Computed properties of La2Si2O7 (Fd-3m)

The starting structure is that of Lu2Ti2O7 (Fd-3m), with Ti replaced by Si and Lu replaced by La.

We optimised the atoms and lattice with plane-wave PBE in our DFT code, keeping the symmetry. We then ran the hybrid HSE06 (VASP) on the result. For comparison we relaxed it with the machine-learned potential MACE-MPA-0+D3(BJ) and r2SCAN+rVV10 (our DFT code).

Computing times, on virtual CPUs of a shared Intel Xeon (Granite Rapids) server
Method | k-points | One run
PBE (our DFT code) | 4×4×4 | 48 s on 1 CPU
r2SCAN+rVV10 (our DFT code) | 4×4×4 | 34 s on 1 CPU
HSE06 (VASP) | 2×2×2 | not given
MACE-MPA-0+D3(BJ) | n/a | under 1 s on 1 CPU
One run is the wall time to compute the 22-atom cell from scratch, at fixed geometry with those k-points, plus any analysis of its bands, orbitals and charges, which differs between methods.

The crystal is cubic, Fd-3m (No. 227, origin choice 1), with a = 10.069 Å. Its sites are O 8a (0, 0, 0), 48f (0, 0, 0.3095); Si 16d (0.1250, 0.1250, 0.6250); La 16c (0.1250, 0.1250, 0.1250). La has 8 O at 2.18 to 2.57 Å; Si has 6 O at 1.90 Å.

Property | Method and value
Band gap (eV) | PBE gives 3.77, HSE06 gives 5.48, r2SCAN+rVV10 gives 4.84
Formation energy (eV/atom) | PBE gives −2.823, MACE-MPA-0+D3(BJ) gives −3.136, r2SCAN+rVV10 gives −3.153
Volume per atom (Å³) | PBE gives 11.60, MACE-MPA-0+D3(BJ) gives 11.27, r2SCAN+rVV10 gives 11.28
Bulk modulus (GPa) | PBE gives 191, MACE-MPA-0+D3(BJ) gives 207
Harmonic-mean electron mass (m_e) | PBE gives 0.339
Harmonic-mean hole mass (m_e) | r2SCAN+rVV10 gives 0.81
Shear modulus (GPa) | PBE gives 91, MACE-MPA-0+D3(BJ) gives 104

In PBE the gap is nearly direct; the valence edge is mainly O p; the conduction edge is mainly Si s and O s.

At 0 K, PBE finds no imaginary vibration at the zone centre.